Relaxed structures: Ge3N4

In Ge3N4, every Ge atom was replaced by Si or Sn. Each began in the structure of Ge3N4, and the atoms and the lattice relaxed within its symmetry.

Ge3N4 (P63/m), relaxed in PBEsol (VASP):
{"group": "P6_3/m", "cell": {"a": 8.051, "c": 3.082}, "sites": [["Ge", "6h", 0.1695, 0.4066, 0.75], ["N", "2d", "1/3", "2/3", 0.75], ["N", "6h", 0.0259, 0.3303, 0.25]]}
